Monoclinic PtCuAl2 from first principles

This crystal was built from AgCuAl2 (Cm; itself made from Cu by substitution) by replacing Ag by Pt.

We optimised the atoms and lattice with plane-wave PBE in VASP, keeping the symmetry. For comparison we relaxed it with the machine-learned potential SevenNet-0.

Computing times, on virtual CPUs of a shared server
Method | k-points | One run
PBE (VASP) | 12×12×8 | 1.8 min on 1 CPU
LAK (VASP) | 12×12×8 | 8 min on 2 CPUs
SevenNet-0 | n/a | under 1 s on 1 CPU
One run is the wall time to compute the 4-atom cell from scratch, at fixed geometry with those k-points, plus any analysis of its bands, orbitals and charges, which differs between methods.

The cell's proportions changed by 32% as it relaxed. The plasma energy is the unscreened one, from the bands' slopes on the Fermi surface, which was sampled on a fine grid of its own, and not on the k-mesh. It is not the plasmon's energy, which is shifted by transitions between bands. Among metals that have been measured, Drude fits to optical data mostly come within 10% of such values for simple and noble metals. They are up to about 40% lower for transition metals and their compounds, and lower still for strongly correlated ones. The mean over directions is a root mean square. Spin-orbit coupling can matter with Pt: in tests on metals with 5d elements, it lowered the plasma energy by 5% typically and 17% at most. The product ρλ of resistivity and mean free path follows from the Fermi surface alone, which was sampled on a fine grid of its own, and not on the k-mesh. It assumes one mean free path λ for all electrons, and gives neither ρ nor λ by itself. The smaller it is, the less resistivity a thin film's or wire's surfaces add. As a guide to real films it is rough: among metals that have been measured, fits to resistivity against thickness match it for some, and are larger for most, at times tenfold. The mean over directions is a harmonic one. Spin-orbit coupling can matter with Pt: in tests on W and Pt, it raised ρλ by 10 to 25%.

data_PtCuAl2
_symmetry_space_group_name_H-M 'Cm'
_symmetry_Int_Tables_number 8
_cell_length_a 8.761
_cell_length_b 3.349
_cell_length_c 4.132
_cell_angle_alpha 90
_cell_angle_beta 108.68
_cell_angle_gamma 90
loop_
_atom_site_label
_atom_site_fract_x
_atom_site_fract_y
_atom_site_fract_z
Al1 0.9919 0 0.9537
Al2 0.756 0 0.2928
Cu1 0.4976 0 0.4561
Pt1 0.2545 0 0.7974

Property | PBE | SevenNet-0
Formation energy (eV/atom) | −0.588 | −0.643
Volume per atom (Å³) | 14.36 | 14.32
Drude plasma energy (mean over directions), in eV | 5.93 | n/a
Resistivity times mean free path, ρλ (mean over directions), in 10⁻¹⁶ Ω m² | 13.2 | n/a

It has no band gap in PBE. The force field EAM has no result, as it relaxes the crystal to another structure.

At 0 K, PBE finds no imaginary vibration at the zone centre.